In2TaVO8 (Amm2)

In2TaVO8 was derived from InVO4 (Cmcm) by replacing 50% of the V by Ta in an ordered pattern.

The geometry is from PBE (VASP, 520 eV cutoff) under symmetry constraints. Single-point runs followed with the hybrid PBE0 (VASP) and r2SCAN (VASP). Values from the machine-learned potential PET-MAD-S 1.6 follow a separate relaxation.

Computing times, on virtual CPUs of a shared server
Method | k-points | One run
PBE (VASP) | 5×5×4 | 5.1 min on 1 CPU
r2SCAN (VASP) | 5×5×4 | 6.2 min on 2 CPUs
PBE0 (VASP) | 3×3×2 | 9.3 min on 4 CPUs
PET-MAD-S 1.6 | n/a | under 1 s on 1 CPU
One run is the wall time to compute the 12-atom cell from scratch, at fixed geometry with those k-points, plus any analysis of its bands, orbitals and charges, which differs between methods.

Property | Method and value
Band gap (eV) | PBE gives 3.10, PBE0 gives 5.47, r2SCAN gives 3.54
Formation energy (eV/atom) | PBE gives −2.140
Volume per atom (Å³) | PBE gives 14.81, PET-MAD-S 1.6 gives 14.17
Bulk modulus (GPa) | PET-MAD-S 1.6 gives 82

In PBE the valence edge is mainly O p; the conduction edge is mainly V d and In s.

At 0 K, local-orbital revPBE in the program SIESTA finds no imaginary vibration at the zone centre. Its PBE energy of mixing from InVO4 and InTaO4 in the Cmcm structure is +8 meV/atom.

The crystal is orthorhombic (Amm2). Its primitive cell in POSCAR format:
In2TaVO8
1.0
2.977 -4.4132 0
2.977 4.4132 0
0 0 6.765
O Ta V In
8 1 1 2
Direct
0.2441 0.7559 0.5498
0.762 0.238 0.0308
0.762 0.238 0.4692
0.2441 0.7559 0.9502
0.722 0.7792 0.75
0.2556 0.2083 0.25
0.7917 0.7444 0.25
0.2208 0.278 0.75
0.6428 0.3572 0.25
0.3566 0.6434 0.75
0.9992 0.0008 0.5051
0.9992 0.0008 0.9949

Ta has 4 O at 1.82 to 1.91 Å; V has 4 O at 1.68 to 1.80 Å; In has 6 O at 2.11 to 2.24 Å.